Relaxed structures: Ca2SnTeO6

Biaxial strain was applied to Ca2SnTeO6 in the (001) plane. Positive strain is tensile. Indices refer to the conventional cell of the ordered crystal (C2/m). The atoms and the rest of the lattice relaxed, so that the only stress is the imposed one.

Ca2SnTeO6 (C2/m), +0.5% biaxial strain in the (001) plane, relaxed in PBE (VASP):
{"group": "C2/m", "cell": {"a": 10.026, "b": 5.87, "c": 5.745, "beta": 124.9}, "sites": [["Ca", "4i", 0.2497, 0, 0.7198], ["O", "4i", 0.2447, 0.5, 0.8688], ["O", "8j", 0.0702, 0.253, 0.3261], ["Sn", "2d", 0, 0.5, 0.5], ["Te", "2a", 0, 0, 0]]}

Ca2SnTeO6 (C2/m), +1% biaxial strain in the (001) plane, relaxed in PBE (VASP):
{"group": "C2/m", "cell": {"a": 10.002, "b": 5.9, "c": 5.738, "beta": 124.56}, "sites": [["Ca", "4i", 0.2494, 0.5, 0.219], ["O", "4i", 0.2452, 0.5, 0.621], ["O", "8j", 0.0701, 0.2535, 0.8143], ["Sn", "2d", 0, 0.5, 0.5], ["Te", "2a", 0, 0, 0]]}

Ca2SnTeO6 (C2/m), +1.5% biaxial strain in the (001) plane, relaxed in PBE (VASP):
{"group": "C2/m", "cell": {"a": 9.968, "b": 5.929, "c": 5.732, "beta": 124.14}, "sites": [["Ca", "4i", 0.2485, 0.5, 0.2176], ["O", "4i", 0.2456, 0.5, 0.6214], ["O", "8j", 0.0699, 0.254, 0.8141], ["Sn", "2d", 0, 0.5, 0.5], ["Te", "2a", 0, 0, 0]]}

Ca2SnTeO6 (C2/m), +1.5% biaxial strain in the (001) plane, other dimensions held, relaxed in PBE (VASP):
{"group": "C2/m", "cell": {"a": 10.088, "b": 5.929, "c": 5.78, "beta": 124.73}, "sites": [["Ca", "4i", 0.2498, 0.5, 0.219], ["O", "4i", 0.2449, 0.5, 0.6216], ["O", "8j", 0.0698, 0.2533, 0.8141], ["Sn", "2d", 0, 0.5, 0.5], ["Te", "2a", 0, 0, 0]]}
